Relaxed structures: Ba2LaTaO6

In Ba2LaTaO6, every Ta atom was replaced by Sb or Ir. Each began in the structure of Ba2LaTaO6, and the atoms and the lattice relaxed within its symmetry.

Ba2LaIrO6 (R-3), spin-polarized, relaxed in SCAN (VASP):
{"group": "R-3", "cell": {"a": 6.099, "c": 14.575}, "sites": [["Ba", "6c", 0, 0, 0.2529], ["Ir", "3b", 0, 0, 0.5], ["La", "3a", 0, 0, 0], ["O", "18f", 0.0301, 0.5585, 0.2434]]}

Ba2LaIrO6 (R-3), held on the lattice of Ba2LaTaO6, spin-polarized, relaxed in PBEsol (VASP):
{"group": "R-3", "cell": {"a": 6.123, "c": 14.656}, "sites": [["Ba", "6c", 0, 0, 0.2535], ["Ir", "3b", 0, 0, 0.5], ["La", "3a", 0, 0, 0], ["O", "18f", 0.0316, 0.5578, 0.2442]]}
